MgCuP (P63mc)

The starting structure is a calculated one from the Open Quantum Materials Database.

We optimised the atoms and lattice with plane-wave r2SCAN in VASP, keeping the symmetry. We then ran the hybrid HSE06 (VASP) on the result.

Computing times, on virtual CPUs of a shared AMD EPYC server
Method | k-points | One run
r2SCAN (VASP) | 11×11×6 | not given
r2SCAN (GPAW) | 11×11×6 | 6.7 min on 8 CPUs
rSCAN (GPAW) | 11×11×6 | 5.3 min on 2 CPUs
MS1 (VASP) | 11×11×6 | not given
SCAN0 (VASP) | 6×6×3 | not given
HSE06 (VASP) | 10×10×6 | not given
One run is the wall time to compute the 6-atom cell from scratch, at fixed geometry with those k-points, plus any analysis of its bands, orbitals and charges, which differs between methods. HSE06 (VASP) takes its exact exchange from every second k-point along each axis.

The HSE06 k-mesh misses a band edge, which was reached by a step of 0.09 eV along the r2SCAN bands. The formation energy's elemental references include orthorhombic P. For the thermal conductivity, force constants were fitted to randomly displaced supercells, with k-meshes of their own, for the phonons' Boltzmann equation with three-phonon, four-phonon and isotope scattering. The crystal is perfect, ordered and at its 0 K volume, and conduction and scattering by electrons are left out. With r2SCAN or PBEsol, half of about 90 measured crystals came within a fifth and nine in ten within a factor of 2, not counting the softest and most anharmonic, for which no value is given. Heat that tunnels between modes is added, by Wigner's formula. Where no program gave Born charges under r2SCAN, PBEsol's were used, which in eleven tests changed a value by up to 4%. Where vibrations are sensitive to thermal motion, as here, PBEsol has typically come out a sixth too low.

The crystal is hexagonal (P63mc). Its primitive cell in POSCAR format:
MgCuP
1.0
3.953 0 0
-1.9765 3.4234 0
0 0 6.5649
Mg P Cu
2 2 2
Direct
0 0 0.9999
0 0 0.4999
0.3333 0.6667 0.8009
0.6667 0.3333 0.3009
0.3333 0.6667 0.2007
0.6667 0.3333 0.7007

Property | Method and value
Band gap (eV) | r2SCAN gives 0.72, HSE06 gives 1.01
Formation energy (eV/atom) | r2SCAN gives −0.464
Volume per atom (Å³) | r2SCAN gives 14.81
Mean lattice thermal conductivity at 300 K (W/(m K)) | r2SCAN gives 2.03

In r2SCAN the gap is indirect; the valence edge is mainly Cu d and P p. SCAN0 typically makes a semiconductor's gap 0.7 eV too wide. The hybrid SCAN0 in the program VASP disagrees on the band gap, giving 1.83 eV. LDA in the program ABINIT disagrees on the band gap, giving 0.31 eV.

A sample of this composition has been made, with a cell that fits Pnma (Mewis, 1979).

At 0 K, r2SCAN finds no imaginary vibration at the zone centre.